Relaxed structures: Ta2Nb2AsP3

Biaxial strain was applied to Ta2Nb2AsP3 in the (010) plane. Positive strain is tensile. Indices refer to the conventional cell of the ordered crystal (Cm). The atoms and the rest of the lattice relaxed, so that the only stress is the imposed one.

Ta2Nb2AsP3 (Cm), -2.4% biaxial strain in the (010) plane, relaxed in PBEsol (Quantum ESPRESSO):
{"group": "Cm", "cell": {"a": 11.556, "b": 3.408, "c": 6.548, "beta": 106.44}, "sites": [["As", "2a", 0.1706, 0.5, 0.5854], ["Nb", "2a", 0.4959, 0, 0.7513], ["Nb", "2a", 0.497, 0, 0.2453], ["P", "2a", 0.167, 0.5, 0.0834], ["P", "2a", 0.4167, 0.5, 0.9593], ["P", "2a", 0.4181, 0.5, 0.4581], ["Ta", "2a", 0.2516, 0, 0.8851], ["Ta", "2a", 0.2525, 0, 0.3668]]}

Ta2Nb2AsP3 (Cm), -1.2% biaxial strain in the (010) plane, relaxed in PBEsol (Quantum ESPRESSO):
{"group": "Cm", "cell": {"a": 11.698, "b": 3.372, "c": 6.629, "beta": 106.44}, "sites": [["As", "2a", 0.1699, 0.5, 0.585], ["Nb", "2a", 0.4965, 0, 0.7516], ["Nb", "2a", 0.4976, 0, 0.2455], ["P", "2a", 0.1662, 0.5, 0.0831], ["P", "2a", 0.4168, 0.5, 0.9593], ["P", "2a", 0.4182, 0.5, 0.4582], ["Ta", "2a", 0.2517, 0, 0.8854], ["Ta", "2a", 0.2526, 0, 0.3666]]}

Ta2Nb2AsP3 (Cm), +1.2% biaxial strain in the (010) plane, relaxed in PBEsol (Quantum ESPRESSO):
{"group": "Cm", "cell": {"a": 11.982, "b": 3.304, "c": 6.79, "beta": 106.44}, "sites": [["As", "2a", 0.1687, 0.5, 0.5843], ["Nb", "2a", 0.4978, 0, 0.7523], ["Nb", "2a", 0.4989, 0, 0.2461], ["P", "2a", 0.165, 0.5, 0.0825], ["P", "2a", 0.4168, 0.5, 0.9594], ["P", "2a", 0.4182, 0.5, 0.4581], ["Ta", "2a", 0.2516, 0, 0.8859], ["Ta", "2a", 0.2525, 0, 0.366]]}

Ta2Nb2AsP3 (Cm), +2.4% biaxial strain in the (010) plane, relaxed in PBEsol (Quantum ESPRESSO):
{"group": "Cm", "cell": {"a": 12.124, "b": 3.273, "c": 6.87, "beta": 106.44}, "sites": [["As", "2a", 0.1682, 0.5, 0.5841], ["Nb", "2a", 0.4984, 0, 0.7527], ["Nb", "2a", 0.4995, 0, 0.2464], ["P", "2a", 0.1646, 0.5, 0.0823], ["P", "2a", 0.4168, 0.5, 0.9594], ["P", "2a", 0.4183, 0.5, 0.4581], ["Ta", "2a", 0.2514, 0, 0.8861], ["Ta", "2a", 0.2524, 0, 0.3657]]}

Ta2Nb2AsP3 (Cm), +2.4% biaxial strain in the (010) plane, other dimensions held, relaxed in PBEsol (Quantum ESPRESSO):
{"group": "Cm", "cell": {"a": 12.124, "b": 3.337, "c": 6.87, "beta": 106.44}, "sites": [["As", "2a", 0.1687, 0.5, 0.5843], ["Nb", "2a", 0.4979, 0, 0.7526], ["Nb", "2a", 0.4989, 0, 0.246], ["P", "2a", 0.1653, 0.5, 0.0826], ["P", "2a", 0.4166, 0.5, 0.9594], ["P", "2a", 0.4179, 0.5, 0.4579], ["Ta", "2a", 0.2517, 0, 0.8862], ["Ta", "2a", 0.2525, 0, 0.3658]]}
